Relaxed structures: RuPt2Ni2Ga5

Hydrostatic pressure was applied to RuPt2Ni2Ga5. The atoms and the lattice relaxed at each pressure.

RuPt2Ni2Ga5 (P4mm), relaxed in r2SCAN (VASP):
{"group": "P4mm", "cell": {"a": 3.044, "c": 14.476}, "sites": [["Ga", "1b", 0.5, 0.5, 0.0933], ["Ga", "1b", 0.5, 0.5, 0.3097], ["Ga", "1b", 0.5, 0.5, 0.4953], ["Ga", "1b", 0.5, 0.5, 0.6909], ["Ga", "1b", 0.5, 0.5, 0.9108], ["Ni", "1a", 0, 0, 0.001], ["Ni", "1a", 0, 0, 0.399], ["Pt", "1a", 0, 0, 0.2032], ["Pt", "1a", 0, 0, 0.8028], ["Ru", "1a", 0, 0, 0.594]]}

RuPt2Ni2Ga5 (P4mm), at 2 GPa, relaxed in r2SCAN (VASP):
{"group": "P4mm", "cell": {"a": 3.033, "c": 14.439}, "sites": [["Ga", "1b", 0.5, 0.5, 0.0932], ["Ga", "1b", 0.5, 0.5, 0.3098], ["Ga", "1b", 0.5, 0.5, 0.4951], ["Ga", "1b", 0.5, 0.5, 0.691], ["Ga", "1b", 0.5, 0.5, 0.9109], ["Ni", "1a", 0, 0, 0.0011], ["Ni", "1a", 0, 0, 0.3991], ["Pt", "1a", 0, 0, 0.2032], ["Pt", "1a", 0, 0, 0.8027], ["Ru", "1a", 0, 0, 0.594]]}

RuPt2Ni2Ga5 (P4mm), at 2 GPa, relaxed in PBEsol (VASP):
{"group": "P4mm", "cell": {"a": 3.023, "c": 14.409}, "sites": [["Ga", "1b", 0.5, 0.5, 0.0933], ["Ga", "1b", 0.5, 0.5, 0.3099], ["Ga", "1b", 0.5, 0.5, 0.4951], ["Ga", "1b", 0.5, 0.5, 0.6911], ["Ga", "1b", 0.5, 0.5, 0.9107], ["Ni", "1a", 0, 0, 0.0006], ["Ni", "1a", 0, 0, 0.3995], ["Pt", "1a", 0, 0, 0.2031], ["Pt", "1a", 0, 0, 0.8025], ["Ru", "1a", 0, 0, 0.5942]]}

RuPt2Ni2Ga5 (P4mm), at 4 GPa, relaxed in r2SCAN (VASP):
{"group": "P4mm", "cell": {"a": 3.021, "c": 14.409}, "sites": [["Ga", "1b", 0.5, 0.5, 0.0931], ["Ga", "1b", 0.5, 0.5, 0.31], ["Ga", "1b", 0.5, 0.5, 0.4949], ["Ga", "1b", 0.5, 0.5, 0.6909], ["Ga", "1b", 0.5, 0.5, 0.9111], ["Ni", "1a", 0, 0, 0.001], ["Ni", "1a", 0, 0, 0.3991], ["Pt", "1a", 0, 0, 0.2032], ["Pt", "1a", 0, 0, 0.8027], ["Ru", "1a", 0, 0, 0.594]]}

RuPt2Ni2Ga5 (P4mm), at 4 GPa, relaxed in PBEsol (VASP):
{"group": "P4mm", "cell": {"a": 3.013, "c": 14.371}, "sites": [["Ga", "1b", 0.5, 0.5, 0.0932], ["Ga", "1b", 0.5, 0.5, 0.31], ["Ga", "1b", 0.5, 0.5, 0.4949], ["Ga", "1b", 0.5, 0.5, 0.6912], ["Ga", "1b", 0.5, 0.5, 0.9108], ["Ni", "1a", 0, 0, 0.0007], ["Ni", "1a", 0, 0, 0.3995], ["Pt", "1a", 0, 0, 0.2031], ["Pt", "1a", 0, 0, 0.8025], ["Ru", "1a", 0, 0, 0.5941]]}

RuPt2Ni2Ga5 (P4mm), at 6 GPa, relaxed in r2SCAN (VASP):
{"group": "P4mm", "cell": {"a": 3.011, "c": 14.369}, "sites": [["Ga", "1b", 0.5, 0.5, 0.0931], ["Ga", "1b", 0.5, 0.5, 0.3101], ["Ga", "1b", 0.5, 0.5, 0.4947], ["Ga", "1b", 0.5, 0.5, 0.691], ["Ga", "1b", 0.5, 0.5, 0.9112], ["Ni", "1a", 0, 0, 0.0011], ["Ni", "1a", 0, 0, 0.3991], ["Pt", "1a", 0, 0, 0.2031], ["Pt", "1a", 0, 0, 0.8027], ["Ru", "1a", 0, 0, 0.5939]]}

RuPt2Ni2Ga5 (P4mm), at 6 GPa, relaxed in PBEsol (VASP):
{"group": "P4mm", "cell": {"a": 3.003, "c": 14.331}, "sites": [["Ga", "1b", 0.5, 0.5, 0.0932], ["Ga", "1b", 0.5, 0.5, 0.3101], ["Ga", "1b", 0.5, 0.5, 0.4947], ["Ga", "1b", 0.5, 0.5, 0.6912], ["Ga", "1b", 0.5, 0.5, 0.911], ["Ni", "1a", 0, 0, 0.0008], ["Ni", "1a", 0, 0, 0.3994], ["Pt", "1a", 0, 0, 0.2031], ["Pt", "1a", 0, 0, 0.8025], ["Ru", "1a", 0, 0, 0.594]]}
